Relaxed structures: BaSnS3

Films of BaSnS3 with (010) faces were cut to different thicknesses. Each has the bulk's composition, and bare surfaces. The in-plane lattice was held at the bulk's, and all atoms relaxed.

BaSnS3 (Pnma), relaxed in HSE06:
{"group": "Pnma", "cell": {"a": 8.596, "b": 3.94, "c": 14.595}, "sites": [["Ba", "4c", 0.0727, 0.25, 0.8259], ["S", "4c", 0.0264, 0.75, 0.4006], ["S", "4c", 0.1634, 0.75, 0.9973], ["S", "4c", 0.2149, 0.25, 0.2084], ["Sn", "4c", 0.1671, 0.75, 0.556]]}

BaSnS3 (Pnma), relaxed in PBEsol:
{"group": "Pnma", "cell": {"a": 8.394, "b": 3.927, "c": 14.504}, "sites": [["Ba", "4c", 0.0815, 0.25, 0.8256], ["S", "4c", 0.0284, 0.75, 0.398], ["S", "4c", 0.1551, 0.75, 0.998], ["S", "4c", 0.2051, 0.25, 0.2113], ["Sn", "4c", 0.1703, 0.75, 0.558]]}

BaSnS3 (Pnma), relaxed in r2SCAN:
{"group": "Pnma", "cell": {"a": 8.604, "b": 3.954, "c": 14.634}, "sites": [["Ba", "4c", 0.0748, 0.25, 0.8259], ["S", "4c", 0.0272, 0.75, 0.3998], ["S", "4c", 0.1627, 0.75, 0.9973], ["S", "4c", 0.2129, 0.25, 0.2089], ["Sn", "4c", 0.1673, 0.75, 0.5566]]}

BaSnS3 (Pnma), relaxed in r2SCAN+D3(BJ):
{"group": "Pnma", "cell": {"a": 8.536, "b": 3.931, "c": 14.549}, "sites": [["Ba", "4c", 0.0768, 0.25, 0.826], ["S", "4c", 0.028, 0.75, 0.399], ["S", "4c", 0.1618, 0.75, 0.9974], ["S", "4c", 0.2107, 0.25, 0.2097], ["Sn", "4c", 0.1676, 0.75, 0.5573]]}

The (010) surface of BaSnS3 (Pnma), 3.9 Å film, relaxed in HSE06:
20
Lattice="14.5911 0 0 0 8.5986 0 0 0 14.9632" pbc="T T F"
S 2.519 2.336 5.779
S 4.776 6.635 5.779
S 8.073 3.129 5.982
S 13.813 7.428 5.982
S 13.296 3.445 6.564
S 8.591 7.744 6.564
Ba 5.143 3.686 6.765
Ba 2.152 7.986 6.765
Sn 0.959 2.928 7.431
Sn 6.337 7.228 7.431
Sn 8.255 1.371 7.532
Sn 13.632 5.67 7.532
Ba 12.439 0.613 8.198
Ba 9.448 4.912 8.198
S 6 0.854 8.399
S 1.295 5.154 8.399
S 0.778 1.17 8.981
S 6.518 5.469 8.981
S 9.815 1.963 9.184
S 12.072 6.262 9.184

The (010) surface of BaSnS3 (Pnma), 3.9 Å film, relaxed in PBEsol:
20
Lattice="14.5034 0 0 0 8.3938 0 0 0 14.9632" pbc="T T F"
S 2.511 2.261 5.731
S 4.741 6.458 5.731
S 8.061 3.118 5.985
S 13.694 7.315 5.985
S 13.201 3.339 6.552
S 8.554 7.536 6.552
Ba 5.127 3.554 6.735
Ba 2.124 7.751 6.735
Sn 0.968 2.835 7.412
Sn 6.283 7.032 7.412
Sn 8.22 1.362 7.551
Sn 13.535 5.559 7.551
Ba 12.379 0.642 8.228
Ba 9.376 4.839 8.228
S 5.949 0.858 8.411
S 1.303 5.055 8.411
S 0.809 1.079 8.978
S 6.442 5.276 8.978
S 9.763 1.936 9.232
S 11.993 6.132 9.232

The (010) surface of BaSnS3 (Pnma), 3.9 Å film, relaxed in r2SCAN:
20
Lattice="14.632 0 0 0 8.6049 0 0 0 14.9632" pbc="T T F"
S 2.505 2.331 5.762
S 4.811 6.634 5.762
S 8.082 3.139 5.974
S 13.865 7.441 5.974
S 13.312 3.453 6.576
S 8.636 7.755 6.576
Ba 5.136 3.679 6.781
Ba 2.18 7.982 6.781
Sn 0.95 2.917 7.426
Sn 6.366 7.219 7.426
Sn 8.266 1.386 7.537
Sn 13.682 5.688 7.537
Ba 12.452 0.623 8.182
Ba 9.496 4.926 8.182
S 5.996 0.85 8.387
S 1.32 5.152 8.387
S 0.766 1.164 8.989
S 6.549 5.466 8.989
S 9.821 1.971 9.202
S 12.127 6.274 9.202

The (010) surface of BaSnS3 (Pnma), 3.9 Å film, relaxed in r2SCAN+D3(BJ):
20
Lattice="14.5489 0 0 0 8.5357 0 0 0 14.9632" pbc="T T F"
S 2.47 2.317 5.707
S 4.804 6.585 5.707
S 8.077 3.128 5.987
S 13.746 7.396 5.987
S 13.213 3.419 6.594
S 8.61 7.687 6.594
Ba 5.107 3.638 6.733
Ba 2.167 7.906 6.733
Sn 0.949 2.887 7.406
Sn 6.326 7.155 7.406
Sn 8.223 1.381 7.557
Sn 13.6 5.649 7.557
Ba 12.382 0.63 8.23
Ba 9.442 4.898 8.23
S 5.939 0.849 8.369
S 1.336 5.116 8.369
S 0.803 1.14 8.976
S 6.472 5.408 8.976
S 9.745 1.951 9.257
S 12.079 6.218 9.257

The (010) surface of BaSnS3 (Pnma), 5.9 Å film, relaxed in HSE06:
30
Lattice="14.5911 0 0 0 8.5986 0 0 0 16.9263" pbc="T T F"
S 12.95 3.113 5.282
S 8.936 7.413 5.282
Ba 11.727 0.331 6.217
Ba 10.159 4.631 6.217
S 2.467 2.286 6.335
S 4.829 6.586 6.335
S 7.415 3.117 6.37
S 14.472 7.416 6.37
Sn 0.24 2.848 6.676
Sn 7.055 7.147 6.676
S 6.681 0.31 8.463
S 14.02 1.344 8.463
S 10.511 2.249 8.463
Sn 8.108 2.313 8.463
Ba 4.842 4.204 8.463
S 0.614 4.609 8.463
S 7.866 5.644 8.463
S 11.375 6.549 8.463
Sn 13.779 6.612 8.463
Ba 2.454 8.504 8.463
Sn 0.24 2.848 10.251
Sn 7.055 7.147 10.251
S 2.467 2.286 10.591
S 7.415 3.117 10.556
S 4.829 6.586 10.591
S 14.472 7.416 10.556
Ba 11.727 0.331 10.71
Ba 10.159 4.631 10.71
S 12.95 3.113 11.645
S 8.936 7.413 11.645

The (010) surface of BaSnS3 (Pnma), 5.9 Å film, relaxed in PBEsol:
30
Lattice="14.5034 0 0 0 8.3938 0 0 0 16.9263" pbc="T T F"
S 12.869 3.087 5.293
S 8.887 7.283 5.293
Ba 11.645 0.351 6.229
Ba 10.11 4.547 6.229
S 2.498 2.185 6.365
S 7.381 3.068 6.355
S 4.753 6.382 6.365
S 14.374 7.265 6.355
Sn 0.258 2.759 6.677
Sn 6.993 6.956 6.677
S 6.568 0.33 8.463
S 13.94 1.25 8.463
S 10.503 2.238 8.463
Sn 8.084 2.273 8.463
Ba 4.799 4.016 8.463
S 0.684 4.527 8.463
S 7.815 5.447 8.463
S 11.253 6.434 8.463
Sn 13.671 6.47 8.463
Ba 2.453 8.213 8.463
Sn 0.258 2.759 10.249
Sn 6.993 6.956 10.249
S 2.498 2.185 10.562
S 7.381 3.068 10.571
S 4.753 6.382 10.562
S 14.374 7.265 10.571
Ba 11.645 0.351 10.697
Ba 10.11 4.547 10.697
S 12.869 3.087 11.633
S 8.887 7.283 11.633

The (010) surface of BaSnS3 (Pnma), 5.9 Å film, relaxed in r2SCAN:
30
Lattice="14.632 0 0 0 8.6049 0 0 0 16.9263" pbc="T T F"
S 13.01 3.146 5.301
S 8.938 7.448 5.301
Ba 11.771 0.344 6.214
Ba 10.177 4.646 6.214
S 2.507 2.276 6.337
S 4.809 6.579 6.337
S 7.429 3.108 6.361
S 14.519 7.411 6.361
Sn 0.276 2.853 6.677
Sn 7.04 7.155 6.677
S 6.637 0.326 8.463
S 14.082 1.344 8.463
Sn 8.117 2.304 8.463
S 10.533 2.251 8.463
Ba 4.815 4.156 8.463
S 0.679 4.629 8.463
S 7.866 5.647 8.463
S 11.415 6.553 8.463
Sn 13.83 6.606 8.463
Ba 2.501 8.458 8.463
Sn 0.276 2.853 10.249
Sn 7.04 7.155 10.249
S 2.507 2.276 10.589
S 7.429 3.108 10.565
S 4.809 6.579 10.589
S 14.519 7.411 10.565
Ba 11.771 0.344 10.712
Ba 10.177 4.646 10.712
S 13.01 3.146 11.626
S 8.938 7.448 11.626

The (010) surface of BaSnS3 (Pnma), 5.9 Å film, relaxed in r2SCAN+D3(BJ):
30
Lattice="14.5489 0 0 0 8.5357 0 0 0 16.9263" pbc="T T F"
S 12.958 3.141 5.312
S 8.866 7.409 5.312
Ba 11.704 0.348 6.212
Ba 10.12 4.616 6.212
S 2.539 2.249 6.345
S 4.735 6.516 6.345
S 7.379 3.077 6.353
S 14.444 7.345 6.353
Sn 0.308 2.83 6.681
Sn 6.966 7.098 6.681
S 6.552 0.335 8.463
S 14.018 1.331 8.463
S 10.477 2.238 8.463
Sn 8.062 2.291 8.463
Ba 4.738 4.079 8.463
S 0.723 4.603 8.463
S 7.805 5.599 8.463
S 11.347 6.505 8.463
Sn 13.762 6.559 8.463
Ba 2.536 8.347 8.463
Sn 0.308 2.83 10.246
Sn 6.966 7.098 10.246
S 2.539 2.249 10.581
S 7.379 3.077 10.573
S 4.735 6.516 10.581
S 14.444 7.345 10.573
Ba 11.704 0.348 10.714
Ba 10.12 4.616 10.714
S 12.958 3.141 11.614
S 8.866 7.409 11.614

The (010) surface of BaSnS3 (Pnma), 7.9 Å film, relaxed in HSE06:
40
Lattice="14.5911 0 0 0 8.5986 0 0 0 18.8895" pbc="T T F"
S 2.489 2.162 5.892
S 4.807 6.462 5.892
S 7.494 3.135 6.171
S 14.393 7.434 6.171
S 13.163 3.926 6.387
S 8.724 8.225 6.387
Ba 12.023 0.65 6.832
Ba 9.864 4.949 6.832
Sn 0.686 2.971 7.124
Sn 6.61 7.271 7.124
Ba 4.758 3.805 7.588
Ba 2.538 8.105 7.588
Sn 8.074 1.695 7.963
Sn 13.813 5.994 7.963
S 5.892 0.557 8.438
S 1.403 4.856 8.438
S 14.546 1.301 8.708
S 10.292 2.359 8.706
S 7.341 5.6 8.708
S 11.595 6.658 8.706
S 2.996 1.94 10.183
S 7.25 2.999 10.182
S 4.299 6.24 10.183
S 0.045 7.298 10.182
S 13.188 3.743 10.451
S 8.699 8.042 10.451
Sn 0.778 2.605 10.926
Sn 6.517 6.904 10.926
Ba 12.054 0.494 11.301
Ba 9.833 4.793 11.301
Sn 7.982 1.328 11.765
Sn 13.905 5.627 11.765
Ba 4.728 3.649 12.057
Ba 2.568 7.948 12.057
S 5.868 0.374 12.502
S 1.428 4.673 12.502
S 0.198 1.164 12.719
S 7.098 5.463 12.719
S 9.784 2.137 12.997
S 12.102 6.436 12.997

The (010) surface of BaSnS3 (Pnma), 7.9 Å film, relaxed in PBEsol:
40
Lattice="14.5034 0 0 0 8.3938 0 0 0 18.8895" pbc="T T F"
S 2.508 2.043 5.852
S 4.743 6.24 5.852
S 7.496 3.008 6.311
S 14.259 7.205 6.311
S 13.023 3.794 6.434
S 8.732 7.991 6.434
Ba 11.902 0.644 6.863
Ba 9.853 4.84 6.863
Sn 0.7 2.867 7.066
Sn 6.552 7.064 7.066
Ba 4.725 3.629 7.657
Ba 2.527 7.826 7.657
Sn 8.093 1.596 8.156
Sn 13.662 5.793 8.156
S 5.806 0.466 8.516
S 1.446 4.663 8.516
S 14.463 1.211 8.685
S 7.292 5.408 8.685
S 10.337 2.375 8.827
S 11.418 6.572 8.827
S 3.085 1.822 10.063
S 4.167 6.019 10.063
S 7.212 2.986 10.205
S 0.04 7.183 10.205
S 13.058 3.731 10.373
S 8.698 7.928 10.373
Sn 0.841 2.601 10.734
Sn 6.411 6.798 10.734
Ba 11.977 0.568 11.232
Ba 9.778 4.765 11.232
Sn 7.951 1.33 11.823
Sn 13.804 5.527 11.823
Ba 4.65 3.553 12.027
Ba 2.601 7.75 12.027
S 5.771 0.402 12.456
S 1.481 4.599 12.456
S 0.244 1.189 12.578
S 7.007 5.386 12.578
S 9.76 2.154 13.037
S 11.995 6.351 13.037

The (010) surface of BaSnS3 (Pnma), 7.9 Å film, relaxed in r2SCAN:
40
Lattice="14.632 0 0 0 8.6049 0 0 0 18.8895" pbc="T T F"
S 2.495 2.133 5.879
S 4.821 6.435 5.879
S 7.518 3.131 6.199
S 14.43 7.434 6.199
S 13.18 3.922 6.393
S 8.768 8.224 6.393
Ba 12.035 0.657 6.8
Ba 9.913 4.959 6.8
Sn 0.689 2.966 7.095
Sn 6.627 7.268 7.095
Ba 4.754 3.782 7.638
Ba 2.562 8.085 7.638
Sn 8.102 1.696 8.005
Sn 13.845 5.998 8.005
S 5.887 0.536 8.428
S 1.429 4.838 8.428
S 14.579 1.305 8.704
S 10.346 2.378 8.718
S 7.369 5.608 8.704
S 11.602 6.681 8.718
S 3.03 1.924 10.172
S 7.263 2.997 10.186
S 4.286 6.227 10.172
S 0.053 7.3 10.186
S 13.203 3.767 10.462
S 8.745 8.069 10.462
Sn 0.786 2.607 10.885
Sn 6.529 6.909 10.885
Ba 12.07 0.52 11.252
Ba 9.878 4.822 11.252
Sn 8.005 1.337 11.795
Sn 13.943 5.639 11.795
Ba 4.719 3.646 12.09
Ba 2.597 7.948 12.09
S 5.864 0.381 12.496
S 1.452 4.683 12.496
S 0.202 1.171 12.69
S 7.114 5.473 12.69
S 9.811 2.17 13.01
S 12.137 6.472 13.01

The (010) surface of BaSnS3 (Pnma), 7.9 Å film, relaxed in r2SCAN+D3(BJ):
40
Lattice="14.5489 0 0 0 8.5357 0 0 0 18.8895" pbc="T T F"
S 2.491 2.101 5.872
S 4.783 6.368 5.872
S 7.481 3.092 6.221
S 14.342 7.36 6.221
S 13.09 3.881 6.399
S 8.734 8.149 6.399
Ba 11.949 0.655 6.792
Ba 9.875 4.923 6.792
Sn 0.687 2.934 7.083
Sn 6.587 7.201 7.083
Ba 4.72 3.732 7.661
Ba 2.555 8 7.661
Sn 8.066 1.677 8.043
Sn 13.757 5.945 8.043
S 5.844 0.515 8.446
S 1.43 4.782 8.446
S 14.489 1.285 8.699
S 10.308 2.372 8.744
S 7.334 5.553 8.699
S 11.516 6.64 8.744
S 3.033 1.896 10.146
S 4.241 6.164 10.146
S 7.215 2.982 10.19
S 0.06 7.25 10.19
S 13.119 3.753 10.444
S 8.705 8.021 10.444
Sn 0.792 2.591 10.846
Sn 6.483 6.858 10.846
Ba 11.994 0.536 11.228
Ba 9.829 4.803 11.228
Sn 7.962 1.334 11.806
Sn 13.862 5.602 11.806
Ba 4.674 3.613 12.097
Ba 2.6 7.881 12.097
S 5.815 0.387 12.49
S 1.459 4.654 12.49
S 0.207 1.175 12.669
S 7.068 5.443 12.669
S 9.766 2.167 13.017
S 12.058 6.435 13.017
